Tetragonal Ag2Pd2SnSb from first principles

Ag2Pd2SnSb was modelled from Ag4SnSb (Pm) by replacing 50% of the Ag by Au in an ordered pattern, then replacing Au by Pd.

Method
Structure relaxed by r2SCAN in our DFT code. Relaxed separately: the hybrid HSE06 (our DFT code), PBEsol (our DFT code) and the machine-learned potential MACE-MPA-0.

Computing times, on virtual CPUs of a shared AMD EPYC server
Method | k-points | One run
r2SCAN (our DFT code) | 9×9×6 | 74 s on 1 CPU
PBEsol (our DFT code) | 9×9×6 | 44 s on 1 CPU
r2SCAN+rVV10 (our DFT code) | 9×9×6 | 45 s on 1 CPU
OFR2 (VASP) | 9×9×6 | not given
HSE06 (our DFT code) | 7×7×5 | 56 s on 4 CPUs
HISS+SOC (our DFT code) | 7×7×5 | 1.8 min on 16 CPUs
MACE-MPA-0 | n/a | under 1 s on 1 CPU
PBEsol+DMFT (w2dynamics) | 10×10×6 | not given
One run is the wall time to compute the 6-atom cell from scratch, at fixed geometry with those k-points, plus any analysis of its bands, orbitals and charges, which differs between methods. DMFT's k-points and times are for primitive cells, which can have fewer atoms, and one run covers its bands and all the iterations of its loop.

HSE06 tends to make a metal's bands too wide and its moments too large, so a GGA is often nearer to measurement. The density of states is a broadened average over interpolated bands, and can be 20% or more from the value at the Fermi level itself.

Properties
Method | Formation energy (eV/atom) | Volume per atom (Å³) | Density of states at E_F (states/eV per atom) | Highest phonon at Γ (cm⁻¹)
r2SCAN | −0.191 | 18.87 | 0.34 | 161
HSE06 | −0.291 | 18.85 | 0.34 | 164
PBEsol | −0.231 | 18.35 | 0.35 | 172
MACE-MPA-0 | −0.235 | 19.43 | n/a | 147

It has no band gap in r2SCAN, and the states at the Fermi level are mainly Sb p, Pd d and Sn p. It has none in HSE06 or HISS+SOC either. Dynamical mean-field theory (PBEsol+DMFT in w2dynamics; U = 5.1 eV and J = 0.7 eV on Pd d; a static U of 2 eV on Sb p) describes the paramagnet at 600 K. Such results depend on U and J, and some true Mott insulators stay metals. The paramagnet is a Fermi liquid. It has a mass enhancement of 1.0 and no large unscreened d moment.

Stability
At 0 K, r2SCAN finds no imaginary vibration at the zone centre, though MACE-MPA-0 finds almost no stiffness against one strain.

Structure
The crystal is tetragonal (P4mm). Its primitive cell in fractional coordinates:
a, b, c = 3.975, 3.975, 7.166 Å; α, β, γ = 90°, 90°, 90°
Ag 0 0.0006 0.9982
Ag 0.5 0.5006 0.9982
Pd 0 0.5006 0.2954
Pd 0.5 0.0006 0.7064
Sn 0 0.5006 0.6727
Sb 0.5 0.0006 0.3303